Relaxed structures: In4NPAs2

Films of In4NPAs2 with (010) faces were cut to different thicknesses. Each has the bulk's composition, and bare surfaces. Indices refer to the conventional cell of the ordered crystal (Cm). The in-plane lattice was held at the bulk's, and all atoms relaxed.

In4NPAs2 (Cm), relaxed in PBE:
{"group": "Cm", "cell": {"a": 13.671, "b": 4.127, "c": 7.175, "beta": 100.53}, "sites": [["As", "2a", 0.2497, 0.5, 0.2502], ["As", "2a", 0.4952, 0.5, 0.9806], ["In", "2a", 0.0529, 0.5, 0.1952], ["In", "2a", 0.0878, 0, 0.6868], ["In", "2a", 0.2982, 0.5, 0.8952], ["In", "2a", 0.3107, 0, 0.4774], ["N", "2a", 0.2513, 0, 0.7472], ["P", "2a", 0.0042, 0.5, 0.5175]]}

The (010) surface of In4NPAs2 (Cm), 4.1 Å film, relaxed in PBE:
16
Lattice="7.1749 -0.0003 0 -2.4976 13.4412 0 0 0 15.0634" pbc="T T F"
As 3.656 10.287 5.755
As -1.022 6.565 6.087
P 3.719 0.359 6.233
In -1.379 9.11 6.786
In 3.315 12.59 7.029
N 1.398 3.476 7.368
In 1.02 5.542 7.45
In 1.997 9.196 7.475
In 3.246 2.475 7.589
In -0.228 12.263 7.613
N 0.149 10.196 7.696
In 4.564 5.869 8.035
In -0.13 2.389 8.278
P 2.47 7.08 8.831
As -2.271 13.285 8.976
As 4.905 3.566 9.308

The (010) surface of In4NPAs2 (Cm), 6.2 Å film, relaxed in PBE:
24
Lattice="7.1749 -0.0003 0 -2.4976 13.4412 0 0 0 17.1268" pbc="T T F"
As -1.097 6.771 6.11
As 3.527 10.009 6.173
P 0.827 13.349 6.212
In 3.173 12.542 6.713
In 3.122 2.382 6.813
N 1.315 3.45 6.751
In 1.137 5.547 6.804
In -1.166 9.302 6.936
As 0.111 0.099 8.563
In 0.263 2.761 8.563
As 4.88 3.489 8.563
In 5.014 6.162 8.563
P 2.519 6.854 8.563
In 2.27 9.452 8.563
N 0.085 10.16 8.563
In 0.042 12.41 8.563
In -1.166 9.302 10.191
In 3.122 2.382 10.314
In 1.137 5.547 10.323
N 1.315 3.45 10.376
In 3.173 12.542 10.414
P 0.827 13.349 10.915
As -1.097 6.771 11.017
As 3.527 10.009 10.953

The (010) surface of In4NPAs2 (Cm), 8.3 Å film, relaxed in PBE:
32
Lattice="7.1749 -0.0003 0 -2.4976 13.4412 0 0 0 19.1902" pbc="T T F"
As -1.142 6.776 5.998
As 3.526 10.052 6.145
P 0.904 13.358 6.139
In 3.21 12.576 6.839
In 3.122 2.318 6.95
In 0.983 5.51 6.931
N 1.33 3.433 6.968
In -1.259 9.235 7.05
In 4.788 6.05 8.27
In 2.163 9.393 8.388
In 0.06 12.367 8.405
N 0.051 10.142 8.539
As 4.856 3.431 8.61
P 2.365 6.796 8.642
As 0.161 0.075 8.671
In 0.29 2.735 8.707
P 3.614 0.076 10.549
As -1.088 6.796 10.519
In -0.959 9.456 10.484
As 3.607 10.152 10.58
N 1.3 3.422 10.652
In 3.411 2.672 10.802
In 1.309 5.646 10.785
In 3.539 12.771 10.92
In -0.01 2.514 12.14
In 1.874 9.038 12.24
N 0.081 10.154 12.222
In -0.265 12.231 12.259
In 4.459 5.855 12.351
As 4.774 3.332 13.046
P 2.152 6.638 13.051
As 0.107 0.055 13.192

The (010) surface of In4NPAs2 (Cm), 10.3 Å film, relaxed in PBE:
40
Lattice="7.1749 -0.0003 0 -2.4976 13.4412 0 0 0 21.2536" pbc="T T F"
As -1.155 6.802 6.054
As 3.531 10 6.183
P 0.814 13.299 6.167
In 3.149 12.535 6.746
In 3.043 2.282 6.902
In 0.974 5.482 6.874
N 1.273 3.407 6.966
In -1.259 9.232 7.166
In 4.833 6.072 8.369
As 0.12 0.101 8.507
As 4.842 3.424 8.508
P 2.391 6.788 8.532
In 2.181 9.377 8.453
In 0.008 12.356 8.482
N 0.059 10.136 8.68
In 0.257 2.746 8.761
P 3.492 0.01 10.627
In 3.374 2.655 10.627
N 1.289 3.44 10.627
In 1.368 5.666 10.627
As -1.064 6.791 10.627
In -0.861 9.468 10.627
As 3.6 10.083 10.627
In 3.445 12.713 10.627
In 0.257 2.746 12.492
N 0.059 10.136 12.574
As 0.12 0.101 12.746
As 4.842 3.424 12.746
P 2.391 6.788 12.722
In 2.181 9.377 12.801
In 0.008 12.356 12.772
In 4.833 6.072 12.885
In -1.259 9.232 14.088
N 1.273 3.407 14.287
In 3.043 2.282 14.352
In 0.974 5.482 14.38
In 3.149 12.535 14.507
As 3.531 10 15.07
P 0.814 13.299 15.086
As -1.155 6.802 15.199
